Relaxed structures: RhO2

Films of RhO2 were cut with (001), (110) or (111) faces. Each has the bulk's composition, and bare surfaces. The in-plane lattice was held at the bulk's, and all atoms relaxed.

RhO2 (Pa-3), relaxed in r2SCAN:
{"group": "Pa-3", "cell": {"a": 4.835}, "sites": [["O", "8c", 0.1466, 0.6466, 0.8534], ["Rh", "4a", 0, 0, 0]]}

RhO2 (Pa-3), relaxed in PBEsol:
{"group": "Pa-3", "cell": {"a": 4.814}, "sites": [["O", "8c", 0.1454, 0.6453, 0.8547], ["Rh", "4a", 0, 0, 0]]}

RhO2 (Pa-3), relaxed in r2SCAN+D3(BJ)-ATM:
{"group": "Pa-3", "cell": {"a": 4.828}, "sites": [["O", "8c", 0.1464, 0.6464, 0.8536], ["Rh", "4a", 0, 0, 0]]}

The (001) surface of RhO2 (Pa-3), 14.4 Å film, relaxed in r2SCAN:
36
Lattice="4.8354 0 0 0 4.8354 0 0 0 26.4342" pbc="T T F"
O 4.023 1.602 6.481
O 3.23 4.019 6.481
Rh 4.74 0.033 7.226
Rh 2.513 2.45 7.226
O 1.693 0.739 7.848
O 0.725 3.157 7.848
O 4.139 0.7 8.929
O 3.114 3.118 8.929
Rh 2.396 0.018 9.577
Rh 0.022 2.436 9.577
O 1.705 1.717 10.302
O 0.713 4.135 10.302
O 4.129 1.718 11.3
O 3.124 4.136 11.3
Rh 4.835 0.009 12.01
Rh 2.418 2.427 12.01
O 1.709 0.716 12.718
O 0.709 3.134 12.718
O 4.127 0.716 13.716
O 3.127 3.134 13.716
Rh 2.417 0.009 14.424
Rh 0.001 2.427 14.424
O 1.711 1.718 15.134
O 0.706 4.136 15.134
O 4.122 1.717 16.132
O 3.131 4.135 16.132
Rh 4.814 0.018 16.857
Rh 2.439 2.436 16.857
O 1.722 0.7 17.505
O 0.696 3.118 17.505
O 4.111 0.739 18.586
O 3.142 3.157 18.586
Rh 2.323 0.033 19.208
Rh 0.095 2.45 19.208
O 1.605 1.602 19.953
O 0.812 4.019 19.953

The (001) surface of RhO2 (Pa-3), 14.4 Å film, relaxed in PBEsol:
36
Lattice="4.8136 0 0 0 4.8136 0 0 0 26.4342" pbc="T T F"
O 4 1.583 6.502
O 3.221 3.99 6.502
Rh 4.72 0.022 7.249
Rh 2.5 2.428 7.249
O 1.691 0.725 7.864
O 0.715 3.132 7.864
O 4.128 0.696 8.959
O 3.092 3.103 8.959
Rh 2.391 0.021 9.593
Rh 0.016 2.428 9.593
O 1.701 1.718 10.308
O 0.706 4.125 10.308
O 4.115 1.724 11.317
O 3.105 4.131 11.317
Rh 0 0.016 12.015
Rh 2.406 2.423 12.015
O 1.708 0.714 12.714
O 0.699 3.121 12.714
O 4.114 0.714 13.72
O 3.106 3.121 13.72
Rh 2.407 0.016 14.419
Rh 0 2.423 14.419
O 1.708 1.724 15.117
O 0.699 4.131 15.117
O 4.108 1.718 16.126
O 3.113 4.125 16.126
Rh 4.798 0.021 16.841
Rh 2.423 2.428 16.841
O 1.722 0.696 17.475
O 0.685 3.103 17.475
O 4.098 0.725 18.57
O 3.122 3.132 18.57
Rh 2.313 0.022 19.185
Rh 0.094 2.428 19.185
O 1.593 1.583 19.933
O 0.814 3.99 19.933

The (001) surface of RhO2 (Pa-3), 14.4 Å film, relaxed in r2SCAN+D3(BJ)-ATM:
36
Lattice="4.8282 0 0 0 4.8282 0 0 0 26.4342" pbc="T T F"
O 4.02 1.602 6.487
O 3.223 4.016 6.487
Rh 4.734 0.032 7.233
Rh 2.508 2.446 7.233
O 1.692 0.737 7.855
O 0.722 3.151 7.855
O 4.134 0.698 8.936
O 3.108 3.112 8.936
Rh 2.393 0.018 9.583
Rh 0.021 2.432 9.583
O 1.702 1.715 10.306
O 0.712 4.129 10.306
O 4.124 1.717 11.304
O 3.119 4.131 11.304
Rh 4.828 0.009 12.012
Rh 2.415 2.423 12.012
O 1.707 0.715 12.718
O 0.707 3.129 12.718
O 4.121 0.715 13.716
O 3.121 3.129 13.716
Rh 2.413 0.009 14.422
Rh 0.001 2.423 14.422
O 1.71 1.717 15.13
O 0.705 4.131 15.13
O 4.117 1.715 16.128
O 3.126 4.129 16.128
Rh 4.807 0.018 16.851
Rh 2.435 2.432 16.851
O 1.72 0.698 17.499
O 0.694 3.112 17.499
O 4.106 0.737 18.579
O 3.136 3.151 18.579
Rh 2.32 0.032 19.202
Rh 0.094 2.446 19.202
O 1.605 1.602 19.947
O 0.809 4.016 19.947

The (110) surface of RhO2 (Pa-3), 10.2 Å film, relaxed in r2SCAN:
36
Lattice="4.8354 0 0 0 6.8383 0 0 0 22.9335" pbc="T T F"
O 0.561 1.677 6.496
O 1.539 4.436 7.213
Rh 0.054 0.06 7.328
O 3.143 2.494 7.25
Rh 0.03 3.305 7.264
O 4.04 5.154 7.737
O 1.855 0.028 8.012
Rh 2.391 5.116 8.83
Rh 2.471 1.747 8.88
O 0.738 2.676 8.941
O 4.169 0.721 8.956
O 3.127 3.446 9.63
O 0.709 5.135 9.886
O 1.723 0.977 10.611
Rh 0.002 3.435 10.627
O 3.139 5.846 10.587
Rh 0.024 6.824 10.647
O 4.134 1.711 11.335
O 1.716 3.418 11.598
Rh 2.42 1.694 12.307
O 4.14 4.152 12.323
Rh 2.442 5.143 12.286
O 0.722 6.121 12.346
O 3.126 6.832 13.047
O 0.709 1.682 13.304
O 3.155 2.453 13.993
O 1.752 4.408 13.977
Rh 4.808 0.013 14.103
Rh 0.053 3.382 14.054
O 4.273 5.101 14.922
O 1.622 6.813 15.197
Rh 2.472 5.069 15.605
O 3.957 0.692 15.72
Rh 2.447 1.824 15.67
O 0.725 2.635 15.683
O 2.979 3.452 16.438

The (110) surface of RhO2 (Pa-3), 10.2 Å film, relaxed in PBEsol:
36
Lattice="4.8136 0 0 0 6.8074 0 0 0 22.9335" pbc="T T F"
O 0.541 1.667 6.51
O 1.548 4.411 7.229
Rh 0.051 0.064 7.339
O 3.122 2.486 7.269
Rh 0.022 3.302 7.287
O 4.032 5.133 7.75
O 1.862 0.025 8.017
Rh 2.385 5.096 8.843
Rh 2.456 1.732 8.895
O 4.146 0.722 8.972
O 0.728 2.65 8.96
O 3.108 3.432 9.643
O 0.702 5.112 9.885
O 1.722 0.965 10.616
Rh 0.004 3.418 10.626
O 3.122 5.822 10.59
Rh 0.022 6.796 10.648
O 4.121 1.704 11.341
O 1.714 3.401 11.592
Rh 2.411 1.688 12.308
O 4.129 4.14 12.318
Rh 2.429 5.117 12.286
O 0.715 6.091 12.343
O 3.108 6.801 13.049
O 0.701 1.674 13.291
O 3.135 2.456 13.973
Rh 0.05 3.374 14.039
O 1.739 4.383 13.962
Rh 4.792 0.009 14.091
O 4.269 5.08 14.916
O 1.625 6.78 15.184
Rh 2.429 1.803 15.646
Rh 2.458 5.041 15.595
O 3.955 0.695 15.705
O 0.715 2.62 15.664
O 2.948 3.438 16.424

The (110) surface of RhO2 (Pa-3), 10.2 Å film, relaxed in r2SCAN+D3(BJ)-ATM:
36
Lattice="4.8282 0 0 0 6.828 0 0 0 22.9335" pbc="T T F"
O 0.563 1.676 6.499
O 1.541 4.43 7.216
Rh 0.053 0.061 7.331
O 3.137 2.489 7.254
Rh 0.029 3.302 7.268
O 4.036 5.146 7.743
O 1.853 0.028 8.015
Rh 2.388 5.109 8.834
Rh 2.466 1.744 8.884
O 0.735 2.671 8.944
O 4.162 0.719 8.959
O 3.121 3.441 9.634
O 0.707 5.128 9.888
O 1.721 0.975 10.612
Rh 0.002 3.43 10.628
O 3.134 5.837 10.589
Rh 0.024 6.814 10.648
O 4.128 1.709 11.336
O 1.714 3.412 11.598
Rh 2.416 1.691 12.306
O 4.135 4.146 12.322
Rh 2.438 5.135 12.285
O 0.72 6.112 12.345
O 3.121 6.821 13.046
O 0.707 1.68 13.3
O 3.149 2.45 13.989
Rh 0.052 3.377 14.05
O 1.748 4.402 13.974
Rh 4.802 0.012 14.099
O 4.267 5.093 14.918
O 1.621 6.803 15.19
Rh 2.468 5.06 15.602
O 3.955 0.691 15.718
Rh 2.443 1.819 15.666
O 0.723 2.632 15.68
O 2.977 3.446 16.435

The (111) surface of RhO2 (Pa-3), 8.3 Å film, relaxed in r2SCAN:
36
Lattice="6.8383 0 0 -3.4192 5.9221 0 0 0 20.5293" pbc="T T F"
O 2.657 0.449 6.529
O 5.121 2.077 6.529
O 2.479 3.396 6.529
O 0 3.948 7.218
O 0 0 7.407
Rh -0.091 1.993 7.516
Rh 3.419 1.974 7.456
Rh 1.739 4.847 7.516
Rh -1.648 5.004 7.516
O 4.433 0.536 8.464
O 1.666 1.815 8.464
O 4.158 3.572 8.464
O -0.748 2.401 9.279
O 1.714 4.074 9.279
O -0.966 5.37 9.279
O 0 0 10.082
Rh 1.71 0.987 10.265
Rh 5.129 0.987 10.265
Rh 0 3.948 10.265
Rh 3.419 3.948 10.265
O 3.419 1.974 10.447
O 0.966 2.526 11.251
O -1.714 3.823 11.251
O 0.748 5.495 11.251
O 1.753 0.159 12.065
O 5.824 1.439 12.065
O 2.681 4.324 12.065
Rh 1.648 2.892 13.013
Rh -1.739 3.049 13.013
Rh 0.091 5.903 13.013
Rh 0 0 13.073
O 3.419 1.974 13.122
O 0 3.948 13.311
O 0.762 1.525 14.001
O -2.479 4.5 14.001
O 1.717 5.819 14.001

The (111) surface of RhO2 (Pa-3), 8.3 Å film, relaxed in PBEsol:
36
Lattice="6.8074 0 0 -3.4037 5.8954 0 0 0 20.5293" pbc="T T F"
O 2.648 0.442 6.538
O 5.101 2.072 6.538
O 2.463 3.382 6.538
O 0 3.93 7.203
O 0 0 7.411
Rh -0.091 1.984 7.525
Rh 3.404 1.965 7.461
Rh 1.731 4.824 7.525
Rh -1.64 4.982 7.525
O 4.414 0.532 8.466
O 1.657 1.807 8.466
O 4.14 3.557 8.466
O -0.766 2.403 9.28
O 1.706 4.031 9.28
O -0.94 5.357 9.28
O 0 0 10.072
Rh 1.702 0.983 10.265
Rh 5.106 0.983 10.265
Rh 0 3.93 10.265
Rh 3.404 3.93 10.265
O 3.404 1.965 10.458
O 0.94 2.503 11.249
O -1.706 3.83 11.249
O 0.766 5.458 11.249
O 1.747 0.158 12.063
O 5.797 1.434 12.063
O 2.667 4.304 12.063
Rh 1.64 2.878 13.004
Rh -1.731 3.036 13.004
Rh 0.091 5.876 13.004
Rh 0 0 13.068
O 3.404 1.965 13.119
O 0 3.93 13.326
O 0.756 1.523 13.991
O -2.463 4.479 13.991
O 1.706 5.789 13.991

The (111) surface of RhO2 (Pa-3), 8.3 Å film, relaxed in r2SCAN+D3(BJ)-ATM:
36
Lattice="6.828 0 0 -3.414 5.9133 0 0 0 20.5293" pbc="T T F"
O 2.653 0.448 6.53
O 5.113 2.074 6.53
O 2.475 3.391 6.53
O 0 3.942 7.221
O 0 0 7.412
Rh -0.09 1.99 7.519
Rh 3.414 1.971 7.46
Rh 1.736 4.841 7.519
Rh -1.646 4.996 7.519
O 4.426 0.535 8.466
O 1.665 1.813 8.466
O 4.152 3.565 8.466
O -0.748 2.398 9.279
O 1.711 4.067 9.279
O -0.964 5.362 9.279
O 0 0 10.082
Rh 1.707 0.986 10.265
Rh 5.121 0.986 10.265
Rh 0 3.942 10.265
Rh 3.414 3.942 10.265
O 3.414 1.971 10.447
O 0.964 2.522 11.25
O -1.711 3.818 11.25
O 0.748 5.487 11.25
O 1.749 0.158 12.063
O 5.816 1.436 12.063
O 2.676 4.319 12.063
Rh 1.646 2.888 13.011
Rh -1.736 3.044 13.011
Rh 0.09 5.895 13.011
Rh 0 0 13.069
O 3.414 1.971 13.117
O 0 3.942 13.309
O 0.761 1.523 13.999
O -2.475 4.493 13.999
O 1.715 5.81 13.999
